Relaxed structures: CdZn2S3

In CdZn2S3, every Cd atom was replaced by Mg or Hg. Each began in the structure of CdZn2S3, and the atoms and the lattice relaxed within its symmetry.

MgZn2S3 (I-4m2), held on the lattice of CdZn2S3, relaxed in PBEsol (VASP):
{"group": "I-4m2", "cell": {"a": 3.88, "c": 16.708}, "sites": [["Mg", "2a", 0, 0, 0], ["S", "2d", 0, 0.5, 0.75], ["S", "4f", 0, 0.5, 0.0899], ["Zn", "4e", 0, 0, 0.33]]}
